Relaxed structures: TiNi2Sn

Films of TiNi2Sn with (110) faces were cut to different thicknesses. Each has the bulk's composition, and bare surfaces. The in-plane lattice was held at the bulk's, and all atoms relaxed.

TiNi2Sn (Fm-3m), relaxed in r2SCAN+rVV10:
{"group": "Fm-3m", "cell": {"a": 6.047}, "sites": [["Ni", "8c", 0.25, 0.25, 0.25], ["Sn", "4b", 0, 0, 0.5], ["Ti", "4a", 0, 0, 0]]}

The (110) surface of TiNi2Sn (Fm-3m), 4.3 Å film, relaxed in r2SCAN:
8
Lattice="4.2898 0 0 0 6.0667 0 0 0 15.1352" pbc="T T F"
Sn 2.145 0 6.226
Ti 2.145 3.033 6.638
Ni 0 1.611 6.71
Ni 0 4.456 6.71
Ni 2.145 1.423 8.425
Ni 2.145 4.644 8.425
Ti 0 0 8.497
Sn 0 3.033 8.91

The (110) surface of TiNi2Sn (Fm-3m), 4.3 Å film, relaxed in PBEsol:
8
Lattice="4.2704 0 0 0 6.0393 0 0 0 15.1352" pbc="T T F"
Sn 2.135 0 6.223
Ni 0 1.611 6.71
Ti 2.135 3.02 6.652
Ni 0 4.429 6.71
Ni 2.135 1.409 8.426
Ni 2.135 4.63 8.426
Ti 0 0 8.483
Sn 0 3.02 8.912

The (110) surface of TiNi2Sn (Fm-3m), 4.3 Å film, relaxed in r2SCAN+rVV10:
8
Lattice="4.2758 0 0 0 6.0468 0 0 0 15.1352" pbc="T T F"
Sn 2.138 0 6.228
Ti 2.138 3.023 6.628
Ni 0 1.601 6.711
Ni 0 4.446 6.711
Ni 2.138 1.422 8.424
Ni 2.138 4.624 8.424
Ti 0 0 8.507
Sn 0 3.023 8.907

The (110) surface of TiNi2Sn (Fm-3m), 6.4 Å film, relaxed in r2SCAN:
12
Lattice="4.2898 0 0 0 6.0667 0 0 0 17.2704" pbc="T T F"
Sn 2.145 0 6.315
Ni 0 1.567 6.604
Ti 2.145 3.033 6.585
Ni 0 4.5 6.604
Ti 0 0 8.635
Ni 2.145 1.437 8.635
Sn 0 3.033 8.635
Ni 2.145 4.63 8.635
Ni 0 1.567 10.666
Ti 2.145 3.033 10.686
Ni 0 4.5 10.666
Sn 2.145 0 10.956

The (110) surface of TiNi2Sn (Fm-3m), 6.4 Å film, relaxed in PBEsol:
12
Lattice="4.2704 0 0 0 6.0393 0 0 0 17.2704" pbc="T T F"
Sn 2.135 0 6.316
Ni 0 1.556 6.608
Ti 2.135 3.02 6.603
Ni 0 4.483 6.608
Ti 0 0 8.635
Ni 2.135 1.42 8.635
Sn 0 3.02 8.635
Ni 2.135 4.619 8.635
Ni 0 1.556 10.663
Ti 2.135 3.02 10.667
Ni 0 4.483 10.663
Sn 2.135 0 10.955

The (110) surface of TiNi2Sn (Fm-3m), 6.4 Å film, relaxed in r2SCAN+rVV10:
12
Lattice="4.2758 0 0 0 6.0468 0 0 0 17.2704" pbc="T T F"
Sn 2.138 0 6.321
Ni 0 1.561 6.607
Ti 2.138 3.023 6.581
Ni 0 4.486 6.607
Ti 0 0 8.635
Ni 2.138 1.436 8.635
Sn 0 3.023 8.635
Ni 2.138 4.61 8.635
Ni 0 1.561 10.663
Ti 2.138 3.023 10.69
Ni 0 4.486 10.663
Sn 2.138 0 10.95

The (110) surface of TiNi2Sn (Fm-3m), 8.5 Å film, relaxed in r2SCAN:
16
Lattice="4.2898 0 0 0 6.0667 0 0 0 19.4056" pbc="T T F"
Sn 2.145 0 6.206
Ti 2.145 3.033 6.518
Ni 0 1.576 6.685
Ni 0 4.491 6.685
Ni 2.145 1.474 8.437
Ni 2.145 4.592 8.437
Ti 0 0 8.588
Sn 0 3.033 8.774
Sn 2.145 0 10.632
Ti 2.145 3.033 10.818
Ni 0 1.559 10.969
Ni 0 4.508 10.969
Ni 2.145 1.457 12.721
Ni 2.145 4.609 12.721
Ti 0 0 12.888
Sn 0 3.033 13.2

The (110) surface of TiNi2Sn (Fm-3m), 8.5 Å film, relaxed in PBEsol:
16
Lattice="4.2704 0 0 0 6.0393 0 0 0 19.4056" pbc="T T F"
Sn 2.135 0 6.218
Ti 2.135 3.02 6.527
Ni 0 1.57 6.698
Ni 0 4.469 6.698
Ni 2.135 1.476 8.437
Ni 2.135 4.563 8.437
Ti 0 0 8.597
Sn 0 3.02 8.788
Sn 2.135 0 10.617
Ti 2.135 3.02 10.808
Ni 0 1.544 10.969
Ni 0 4.496 10.969
Ni 2.135 1.45 12.708
Ni 2.135 4.589 12.708
Ti 0 0 12.879
Sn 0 3.02 13.187

The (110) surface of TiNi2Sn (Fm-3m), 8.5 Å film, relaxed in r2SCAN+rVV10:
16
Lattice="4.2758 0 0 0 6.0468 0 0 0 19.4056" pbc="T T F"
Sn 2.138 0 6.216
Ti 2.138 3.023 6.518
Ni 0 1.568 6.69
Ni 0 4.479 6.69
Ni 2.138 1.474 8.444
Ni 2.138 4.573 8.444
Ti 0 0 8.596
Sn 0 3.023 8.776
Sn 2.138 0 10.63
Ti 2.138 3.023 10.81
Ni 0 1.55 10.962
Ni 0 4.497 10.962
Ni 2.138 1.456 12.715
Ni 2.138 4.591 12.715
Ti 0 0 12.887
Sn 0 3.023 13.189
